Crystal record: MoCuIr (Imm2)

This crystal was derived from MoRuIr (Imm2; itself made from Ru by substitution) by replacing Ru by Cu.

r2SCAN: meta-GGA DFT (VASP), gave the structure
PBE: plane-wave DFT (Quantum ESPRESSO), relaxed for itself
MACE-MPA-0: machine-learned potential, relaxed for itself
revPBE: plane-wave DFT (GPAW), at the r2SCAN geometry

Computing times, on virtual CPUs of a shared server
Method | k-points | One run
r2SCAN (VASP) | 15×15×15 | not given
r2SCAN (GPAW) | 15×15×15 | 3.1 min on 8 CPUs
PBE (Quantum ESPRESSO) | 15×15×15 | not given
revPBE (GPAW) | 15×15×15 | 1.7 min on 6 CPUs
rSCAN (VASP) | 15×15×15 | not given
MACE-MPA-0 | n/a | under 1 s on 1 CPU
One run is the wall time to compute the 3-atom cell from scratch, at fixed geometry with those k-points, plus any analysis of its bands, orbitals and charges, which differs between methods.

The density of states is a broadened average over interpolated bands, and can be 20% or more from the value at the Fermi level itself.

Formation energy (eV/atom): r2SCAN gives −0.098, PBE gives −0.088, MACE-MPA-0 gives −0.089
Volume per atom (Å³): r2SCAN gives 13.84, PBE gives 14.04, MACE-MPA-0 gives 13.99
Bulk modulus (GPa): MACE-MPA-0 gives 241
Density of states within 0.4 eV of E_F (states/eV per atom): r2SCAN gives 0.60, PBE gives 0.66, revPBE gives 0.65

It has no band gap in r2SCAN, and the states at the Fermi level are mainly Mo d and Ir d.

At 0 K, MACE-MPA-0 finds no imaginary vibration in a supercell of 48 atoms.

data_MoCuIr
_symmetry_space_group_name_H-M 'Imm2'
_symmetry_Int_Tables_number 44
_cell_length_a 2.751
_cell_length_b 3.792
_cell_length_c 7.961
_cell_angle_alpha 90
_cell_angle_beta 90
_cell_angle_gamma 90
loop_
_atom_site_label
_atom_site_fract_x
_atom_site_fract_y
_atom_site_fract_z
Mo1 0 0 0.3327
Cu1 0 0 0.0007
Ir1 0 0 0.6667